Orthorhombic MoFe3 from first principles

This crystal was derived from MoNi3 (Pmmn) by replacing Ni by Fe.

PBEsol: plane-wave DFT (VASP), gave the structure
SevenNet-0: machine-learned potential, relaxed for itself

Computing times, on virtual CPUs of a shared Intel Xeon server
Method | k-points | One run
PBEsol (VASP) | 9×7×8 | not given
SevenNet-0 | n/a | under 1 s on 1 CPU
PBEsol+DMFT (w2dynamics) | 8×8×8 | 9.4 min on 16 CPUs
One run is the wall time to compute the 8-atom cell from scratch, at fixed geometry with those k-points, plus any analysis of its bands, orbitals and charges, which differs between methods. DMFT's k-points and times are for primitive cells, which can have fewer atoms, and one run covers its bands and all the iterations of its loop.

Optical values are for the mean permittivity over polarisations, from direct transitions, broadened by 0.1 eV or more, and lack excitons, local fields and phonons. They have a k-mesh of their own (14×10×12), which can leave them a few per cent off. Free electrons have Gaussian fillings of 0.2 eV here, and an assumed damping of 0.1 eV. In tests on known metals, the reflectance of orange or red light was typically 5 points off, but up to 30 in coloured ones such as copper and gold. In tests on known crystals, the index and extinction at 193 nm were typically 0.1 off, and at times 0.6. The density of states is a broadened average over interpolated bands, and can be 20% or more from the value at the Fermi level itself. Bulk MoFe3 was computed with parallel spins. At its relaxed geometry under PBEsol, the lower of two antiparallel starts ends within 15 meV per magnetic atom, so the true order is left open.

The crystal is orthorhombic (Pmmn). Its primitive cell in JSON:
{"lattice_angstrom": [[4.0437, 0.0, 0.0], [0.0, 5.0273, 0.0], [0.0, 0.0, 4.4171]], "species": ["Fe", "Fe", "Fe", "Fe", "Fe", "Fe", "Mo", "Mo"], "fractional": [[0.5, 0.0, 0.1856], [0.0, 0.5, 0.8144], [0.5, 0.2497, 0.6559], [0.0, 0.2503, 0.3441], [0.5, 0.7503, 0.6559], [0.0, 0.7497, 0.3441], [0.5, 0.5, 0.154], [0.0, 0.0, 0.846]]}

Property | PBEsol | SevenNet-0
Formation energy (eV/atom) | 0.017 | −0.027
Spin moment per atom (μB) | 0.23 | n/a
Volume per atom (Å³) | 11.22 | 11.99
Reflectance at 589 nm (%) | 66.9 | n/a
Refractive index at 589 nm | 4.41 | n/a
Extinction coefficient at 193 nm | 2.55 | n/a
Density of states at E_F (states/eV per atom) | 1.21 | n/a

It has no band gap in PBEsol, and the states at the Fermi level are mainly Fe d. LDA in the program GPAW has no result, as it didn't converge within the allowed steps. Dynamical mean-field theory (PBEsol+DMFT in w2dynamics; U = 6.6 eV and J = 0.82 eV on Fe d; U = 3.2 eV and J = 0.53 eV on Mo d) describes the paramagnet at 600 K. Such results depend on U and J. The paramagnet is a Fermi liquid. It has a mass enhancement of 1.5 and no large unscreened d moment.

At 0 K, SevenNet-0 finds it unstable against strain.